Relaxed structures: BaCuAs

Superlattices of BaCuAs and BaLiAs were built with (001) interfaces. Each has n planes of Cu and then n of Li, and n was varied. Indices refer to the conventional cell of the ordered crystal (Cmcm). Each stands free: its atoms and lattice relaxed, so the two kinds of layer share one in-plane lattice. The two pure crystals are given unstrained, in the same structure.

BaCuAs (Cmcm), relaxed in PBEsol (GPAW):
{"group": "Cmcm", "cell": {"a": 4.829, "b": 14.558, "c": 4.902}, "sites": [["As", "4c", 0, 0.1347, 0.75], ["Ba", "4c", 0, 0.3571, 0.75], ["Cu", "4a", 0, 0, 0]]}

Ba2LiCuAs2 (C2/m), 1 + 1 superlattice, relaxed in PBEsol (GPAW):
{"group": "C2/m", "cell": {"a": 15.071, "b": 4.839, "c": 4.874, "beta": 91.54}, "sites": [["As", "4i", 0.1345, 0, 0.2336], ["Ba", "4i", 0.1514, 0.5, 0.7546], ["Cu", "2a", 0, 0, 0], ["Li", "2c", 0, 0, 0.5]]}

Ba2LiCuAs2 (Amm2), 2 + 2 superlattice, relaxed in PBEsol (GPAW):
{"group": "Amm2", "cell": {"a": 9.768, "b": 4.817, "c": 15.113}, "sites": [["As", "2a", 0, 0, 0.8736], ["As", "2b", 0.5, 0, 0.8602], ["As", "4c", 0.2494, 0, 0.1344], ["Ba", "2a", 0, 0, 0.6474], ["Ba", "2b", 0.5, 0, 0.6533], ["Ba", "4c", 0.2486, 0, 0.3484], ["Cu", "4c", 0.1236, 0, 0.0053], ["Li", "4c", 0.3697, 0, 0.9947]]}

BaLiAs (Cmcm), unstable to distortion according to a learned potential, relaxed in PBEsol (GPAW):
{"group": "Cmcm", "cell": {"a": 4.787, "b": 15.828, "c": 4.856}, "sites": [["As", "4c", 0, 0.1335, 0.75], ["Ba", "4c", 0, 0.339, 0.75], ["Li", "4a", 0, 0, 0]]}
